Relaxed structures: AlPO4

In AlPO4, one Al atom in 5 was replaced by Si, Ga or Ge. All runs used one cell of 30 atoms, in which the atoms and the lattice relaxed.

Si substituting for Al in AlPO4 (I-4), 1 in 5, relaxed in PBEsol:
{"group": "I-4", "cell": {"a": 11.202, "c": 7.389}, "sites": [["Al", "8g", 0.0989, 0.2994, 0.5035], ["O", "8g", 0.0012, 0.3867, 0.6317], ["O", "8g", 0.0178, 0.205, 0.3575], ["O", "8g", 0.081, 0.0894, 0.875], ["O", "8g", 0.1039, 0.6936, 0.1166], ["O", "8g", 0.1886, 0.2088, 0.6415], ["P", "2d", 0, 0.5, 0.75], ["P", "8g", 0.0961, 0.801, 0.2435], ["Si", "2a", 0, 0, 0]]}

Ga substituting for Al in AlPO4 (I-4), 1 in 5, relaxed in PBEsol:
{"group": "I-4", "cell": {"a": 11.188, "c": 7.413}, "sites": [["Al", "8g", 0.101, 0.7002, 0.498], ["Ga", "2a", 0, 0, 0], ["O", "8g", 0.0076, 0.6126, 0.6323], ["O", "8g", 0.0137, 0.7963, 0.3666], ["O", "8g", 0.0854, 0.8962, 0.8614], ["O", "8g", 0.1046, 0.3124, 0.1342], ["O", "8g", 0.1989, 0.7878, 0.6252], ["P", "2d", 0, 0.5, 0.75], ["P", "8g", 0.1011, 0.2002, 0.2532]]}

Ge substituting for Al in AlPO4 (I-4), 1 in 5, spin-polarized, relaxed in PBEsol:
{"group": "I-4", "cell": {"a": 11.253, "c": 7.435}, "sites": [["Al", "8g", 0.1006, 0.3003, 0.4946], ["Ge", "2a", 0, 0, 0], ["O", "8g", 0.0104, 0.2032, 0.3713], ["O", "8g", 0.0117, 0.3885, 0.6325], ["O", "8g", 0.0902, 0.1115, 0.858], ["O", "8g", 0.1068, 0.6831, 0.146], ["O", "8g", 0.2024, 0.2143, 0.6154], ["P", "2d", 0, 0.5, 0.75], ["P", "8g", 0.105, 0.7965, 0.2607]]}
